Relaxed structures: Mn2GaGe

Films of Mn2GaGe with (100) faces were cut to different thicknesses. Each has the bulk's composition, and bare surfaces. Indices refer to the conventional cell of the ordered crystal (I4mm). The in-plane lattice was held at the bulk's, and all atoms relaxed.

Mn2GaGe (I4mm), spin-polarized, relaxed in PBEsol:
{"group": "I4mm", "cell": {"a": 2.709, "c": 14.244}, "sites": [["Ga", "2a", 0, 0, 0.3839], ["Ge", "2a", 0, 0, 0.2082], ["Mn", "2a", 0, 0, 0.0004], ["Mn", "2a", 0, 0, 0.5943]]}

The (100) surface of Mn2GaGe (I4mm), 4.1 Å film, spin-polarized, relaxed in PBEsol (doubtful):
12
Lattice="14.244 0 0 0 2.7086 0 0 0 15.7086" pbc="T T F"
Ge 9.925 1.354 5.869
Ga 12.401 1.354 6.433
Mn 1.157 1.354 6.549
Mn 7.443 1.354 6.554
Ge 2.931 0 7.854
Ga 5.562 0 7.854
Mn 9.171 0 7.854
Mn 13.931 0 7.854
Mn 1.157 1.354 9.159
Mn 7.443 1.354 9.154
Ga 12.401 1.354 9.276
Ge 9.925 1.354 9.839

The (100) surface of Mn2GaGe (I4mm), 5.4 Å film, spin-polarized, relaxed in PBEsol (doubtful):
16
Lattice="14.244 0 0 0 2.7086 0 0 0 17.0629" pbc="T T F"
Ge 9.945 1.354 6.363
Mn 1.072 1.354 6.504
Mn 7.522 1.354 6.565
Ga 12.379 1.354 6.91
Ga 5.558 0 7.346
Ge 3.016 0 7.427
Mn 14.126 0 7.934
Mn 8.679 0 8.096
Mn 1.557 1.354 8.966
Mn 7.004 1.354 9.129
Ge 10.138 1.354 9.636
Ga 12.68 1.354 9.717
Ga 5.257 0 10.153
Mn 0.4 0 10.498
Mn 8.194 0 10.559
Ge 2.823 0 10.7

The (100) surface of Mn2GaGe (I4mm), 6.8 Å film, spin-polarized, relaxed in PBEsol (doubtful):
20
Lattice="14.244 0 0 0 2.7086 0 0 0 18.4171" pbc="T T F"
Ge 9.996 1.354 6.402
Mn 1.239 1.354 6.527
Mn 7.23 1.354 6.532
Ga 12.59 1.354 6.542
Ge 2.96 0 7.739
Ga 5.494 0 7.807
Mn 8.556 0 7.875
Mn 14.185 0 7.88
Mn 1.383 1.354 9.209
Mn 7.167 1.354 9.209
Ge 10.139 1.354 9.209
Ga 12.555 1.354 9.209
Mn 8.556 0 10.542
Mn 14.185 0 10.537
Ga 5.494 0 10.61
Ge 2.96 0 10.678
Mn 1.239 1.354 11.89
Mn 7.23 1.354 11.885
Ga 12.59 1.354 11.875
Ge 9.996 1.354 12.015

The (100) surface of Mn2GaGe (I4mm), 8.1 Å film, spin-polarized, relaxed in PBEsol (doubtful):
24
Lattice="14.244 0 0 0 2.7086 0 0 0 19.7714" pbc="T T F"
Ge 9.917 1.354 6.306
Mn 1.135 1.354 6.508
Mn 7.442 1.354 6.516
Ga 12.43 1.354 6.685
Ge 2.975 0 7.57
Ga 5.594 0 7.585
Mn 14.099 0 7.878
Mn 8.595 0 7.998
Mn 1.336 1.354 9.111
Mn 7.209 1.354 9.235
Ge 10.139 1.354 9.351
Ga 12.575 1.354 9.427
Ga 5.453 0 10.344
Ge 3.017 0 10.42
Mn 0.087 0 10.536
Mn 8.458 0 10.661
Mn 1.473 1.354 11.773
Mn 6.977 1.354 11.893
Ge 10.097 1.354 12.201
Ga 12.716 1.354 12.186
Ga 5.308 0 13.086
Mn 0.32 0 13.255
Mn 8.257 0 13.264
Ge 2.795 0 13.466
